Sr3NbAl2O9 (P-3m1)

The starting structure is a calculated one from the Alexandria database (agm004673828).

We optimised the atoms and lattice with plane-wave r2SCAN in our DFT code, keeping the symmetry. For comparison we relaxed it with PBEsol (our DFT code), the machine-learned potential MACE-MPA-0 and the hybrid HSE06 (our DFT code).

Computing times, on virtual CPUs of a shared AMD EPYC server
Method | k-points | One run
r2SCAN (our DFT code) | 6×6×4 | 38 s on 1 CPU
r2SCAN (VASP) | 6×6×4 | not given
PBEsol (our DFT code) | 6×6×4 | 28 s on 1 CPU
r2SCAN (our DFT code, second run) | 6×6×4 | 20 s on 1 CPU
MS-B86bl (VASP) | 6×6×4 | not given
HSE06 (our DFT code) | 6×6×4 | 55 s on 4 CPUs
HSE12s (our DFT code) | 6×6×4 | 49 s on 4 CPUs
MACE-MPA-0 | n/a | under 1 s on 1 CPU
One run is the wall time to compute the 15-atom cell from scratch, at fixed geometry with those k-points, plus any analysis of its bands, orbitals and charges, which differs between methods.

HSE06 tends to make a metal's bands too wide and its moments too large, so a GGA is often nearer to measurement. The density of states is a broadened average over interpolated bands, and can be 20% or more from the value at the Fermi level itself.

Property | Method and value
Formation energy (eV/atom) | r2SCAN gives −3.145, PBEsol gives −2.968, MACE-MPA-0 gives −2.995, HSE06 gives −2.900
Bulk modulus (GPa) | PBEsol gives 172, MACE-MPA-0 gives 156, HSE06 gives 176
Density of states within 0.4 eV of E_F (states/eV per atom) | r2SCAN gives 0.34, PBEsol gives 0.35, HSE06 gives 0.29
Shear modulus (GPa) | PBEsol gives 103, MACE-MPA-0 gives 85, HSE06 gives 97

At 0 K, PBEsol finds no imaginary vibration at the zone centre.

data_Sr3NbAl2O9
_symmetry_space_group_name_H-M 'P-3m1'
_symmetry_Int_Tables_number 164
_cell_length_a 5.456
_cell_length_b 5.456
_cell_length_c 6.716
_cell_angle_alpha 90
_cell_angle_beta 90
_cell_angle_gamma 120
loop_
_atom_site_label
_atom_site_fract_x
_atom_site_fract_y
_atom_site_fract_z
O1 0 0.5 0
O2 0.3404 0.1702 0.3291
Al1 0.6667 0.3333 0.1581
Sr1 0 0 0
Sr2 0.3333 0.6667 0.3218
Nb1 0 0 0.5